Computed properties of LaZn5Ga2 (Immm)

The starting structure is a calculated one from the Alexandria database (agm003480580).

Method
The DFT code relaxed the cell in r2SCAN, with the DFT code's soft PAW datasets, plane waves to 500 eV, Gaussian smearing of 0.1 eV. A copy was also relaxed with PBEsol and the machine-learned potential MACE-MPA-0.

Computing times, on virtual CPUs of a shared AMD EPYC server
Method | k-points | One run
r2SCAN | 10×10×10 | 1.9 min on 1 CPU
PBEsol | 10×10×10 | 99 s on 1 CPU
r2SCAN+D3(BJ)-ATM | 10×10×10 | 75 s on 1 CPU
HSE06 | 10×10×10 | 61 s on 16 CPUs
HSE12s | 10×10×10 | 84 s on 16 CPUs
MACE-MPA-0 | n/a | under 1 s on 1 CPU
One run is the wall time to compute the 8-atom cell from scratch, at fixed geometry with those k-points, plus any analysis of its bands, orbitals and charges, which differs between methods.

The density of states is a broadened average over interpolated bands, and can be 20% or more from the value at the Fermi level itself.

Structure
data_LaZn5Ga2
_symmetry_space_group_name_H-M 'Immm'
_symmetry_Int_Tables_number 71
_cell_length_a 4.099
_cell_length_b 7.092
_cell_length_c 9.8
_cell_angle_alpha 90
_cell_angle_beta 90
_cell_angle_gamma 90
loop_
_atom_site_label
_atom_site_fract_x
_atom_site_fract_y
_atom_site_fract_z
Zn1 0 0.5 0
Zn2 0 0.1811 0.3633
Ga1 0.5 0 0.2482
La1 0 0 0

Properties
Method | Formation energy (eV/atom) | Volume per atom (Å³) | Density of states at E_F (states/eV per atom) | Highest phonon at Γ (cm⁻¹)
r2SCAN | −0.332 | 17.81 | 0.27 | n/a
PBEsol | −0.298 | 17.39 | 0.30 | 249
MACE-MPA-0 | −0.302 | 18.39 | n/a | 217

It has no band gap in r2SCAN. It has none in HSE06 or HSE12s either.

Stability
At 0 K, PBEsol finds it unstable, with imaginary vibration at the zone centre (down to 30i cm⁻¹).